CoMnP2 (Pmn21)

The starting structure is that of FeP (Pnma), with Fe replaced by equal parts of Mn and Co in one ordered arrangement.

Structure relaxed by PBEsol in the program VASP. Relaxed separately: the machine-learned potential PET-OMat-S.

Computing times, on virtual CPUs of a shared server
Method | k-points | One run
PBEsol (VASP) | 13×7×7 | 2.8 min on 1 CPU
PET-OMat-S | n/a | under 1 s on 1 CPU
One run is the wall time to compute the 8-atom cell from scratch, at fixed geometry with those k-points, plus any analysis of its bands, orbitals and charges, which differs between methods.

The density of states is a broadened average over interpolated bands, and can be 20% or more from the value at the Fermi level itself. The orbitals' densities at the program's own Fermi level add up to more than the PBEsol density of states. Two such values in three are over 10% too low, and some by half. The properties listed below are for a state with no moment on Co or Mn. The formation energy's elemental references include antiferromagnetic fcc Mn and orthorhombic P.

The crystal is orthorhombic (Pmn21). Its primitive cell in fractional coordinates:
a, b, c = 3.01, 5.112, 5.736 Å; α, β, γ = 90°, 90°, 90°
P 0.5 0.0621 0.9327
P 0 0.4442 0.0673
P 0.5 0.5558 0.5673
P 0 0.9379 0.4327
Mn 0.5 0.2469 0.2986
Mn 0 0.7531 0.7986
Co 0 0.2507 0.7013
Co 0.5 0.7493 0.2013

Method | Formation energy (eV/atom) | Volume per atom (Å³) | Bulk modulus (GPa) | Density of states at E_F (states/eV per atom)
PBEsol | −0.774 | 11.03 | n/a | 0.23
PET-OMat-S | −0.638 | 11.54 | 172 | n/a

It has no band gap in PBEsol, and the states at the Fermi level are mainly Mn d and Co d.

At 0 K, PET-OMat-S finds no imaginary vibration in a supercell of 32 atoms.